Relaxed structures: AuAgZn2

Biaxial strain was applied to AuAgZn2 in the (001) plane. Positive strain is tensile. The atoms and the rest of the lattice relaxed, so that the only stress is the imposed one.

AuAgZn2 (Fm-3m), relaxed in BLYP (VASP):
{"group": "Fm-3m", "cell": {"a": 6.539}, "sites": [["Ag", "4a", 0, 0, 0], ["Au", "4b", 0, 0, 0.5], ["Zn", "8c", 0.25, 0.25, 0.25]]}

AuAgZn2 (Fm-3m), +0.8% biaxial strain in the (001) plane, relaxed in PBEsol (our DFT code):
{"group": "I4/mmm", "cell": {"a": 4.448, "c": 6.125}, "sites": [["Ag", "2a", 0, 0, 0], ["Au", "2b", 0, 0, 0.5], ["Zn", "4d", 0, 0.5, 0.25]]}

AuAgZn2 (Fm-3m), +0.8% biaxial strain in the (001) plane, relaxed in BLYP (VASP):
{"group": "I4/mmm", "cell": {"a": 4.661, "c": 6.386}, "sites": [["Ag", "2a", 0, 0, 0], ["Au", "2b", 0, 0, 0.5], ["Zn", "4d", 0, 0.5, 0.25]]}

AuAgZn2 (Fm-3m), +0.8% biaxial strain in the (001) plane, relaxed in PBE (SIESTA):
{"group": "I4/mmm", "cell": {"a": 4.539, "c": 6.263}, "sites": [["Ag", "2a", 0, 0, 0], ["Au", "2b", 0, 0, 0.5], ["Zn", "4d", 0, 0.5, 0.25]]}

AuAgZn2 (Fm-3m), +1.6% biaxial strain in the (001) plane, relaxed in PBEsol (our DFT code):
{"group": "I4/mmm", "cell": {"a": 4.483, "c": 6.054}, "sites": [["Ag", "2a", 0, 0, 0], ["Au", "2b", 0, 0, 0.5], ["Zn", "4d", 0, 0.5, 0.25]]}

AuAgZn2 (Fm-3m), +1.6% biaxial strain in the (001) plane, relaxed in BLYP (VASP):
{"group": "I4/mmm", "cell": {"a": 4.698, "c": 6.326}, "sites": [["Ag", "2a", 0, 0, 0], ["Au", "2b", 0, 0, 0.5], ["Zn", "4d", 0, 0.5, 0.25]]}

AuAgZn2 (Fm-3m), +1.6% biaxial strain in the (001) plane, relaxed in PBE (SIESTA):
{"group": "I4/mmm", "cell": {"a": 4.575, "c": 6.192}, "sites": [["Ag", "2a", 0, 0, 0], ["Au", "2b", 0, 0, 0.5], ["Zn", "4d", 0, 0.5, 0.25]]}

AuAgZn2 (Fm-3m), +2.4% biaxial strain in the (001) plane, relaxed in PBEsol (our DFT code):
{"group": "I4/mmm", "cell": {"a": 4.518, "c": 5.991}, "sites": [["Ag", "2a", 0, 0, 0], ["Au", "2b", 0, 0, 0.5], ["Zn", "4d", 0, 0.5, 0.25]]}

AuAgZn2 (Fm-3m), +2.4% biaxial strain in the (001) plane, relaxed in BLYP (VASP):
{"group": "I4/mmm", "cell": {"a": 4.735, "c": 6.248}, "sites": [["Ag", "2a", 0, 0, 0], ["Au", "2b", 0, 0, 0.5], ["Zn", "4d", 0, 0.5, 0.25]]}

AuAgZn2 (Fm-3m), +2.4% biaxial strain in the (001) plane, relaxed in r2SCAN (our DFT code):
{"group": "I4/mmm", "cell": {"a": 4.549, "c": 6.031}, "sites": [["Ag", "2a", 0, 0, 0], ["Au", "2b", 0, 0, 0.5], ["Zn", "4d", 0, 0.5, 0.25]]}

AuAgZn2 (Fm-3m), +2.4% biaxial strain in the (001) plane, relaxed in PBE (SIESTA):
{"group": "I4/mmm", "cell": {"a": 4.611, "c": 6.115}, "sites": [["Ag", "2a", 0, 0, 0], ["Au", "2b", 0, 0, 0.5], ["Zn", "4d", 0, 0.5, 0.25]]}

AuAgZn2 (Fm-3m), +2.4% biaxial strain in the (001) plane, other dimensions held, relaxed in PBEsol (our DFT code):
{"group": "I4/mmm", "cell": {"a": 4.518, "c": 6.24}, "sites": [["Ag", "2a", 0, 0, 0], ["Au", "2b", 0, 0, 0.5], ["Zn", "4d", 0, 0.5, 0.25]]}

AuAgZn2 (Fm-3m), +2.4% biaxial strain in the (001) plane, other dimensions held, relaxed in BLYP (VASP):
{"group": "I4/mmm", "cell": {"a": 4.735, "c": 6.539}, "sites": [["Ag", "2a", 0, 0, 0], ["Au", "2b", 0, 0, 0.5], ["Zn", "4d", 0, 0.5, 0.25]]}

AuAgZn2 (Fm-3m), +2.4% biaxial strain in the (001) plane, other dimensions held, relaxed in PBE (SIESTA):
{"group": "I4/mmm", "cell": {"a": 4.611, "c": 6.368}, "sites": [["Ag", "2a", 0, 0, 0], ["Au", "2b", 0, 0, 0.5], ["Zn", "4d", 0, 0.5, 0.25]]}
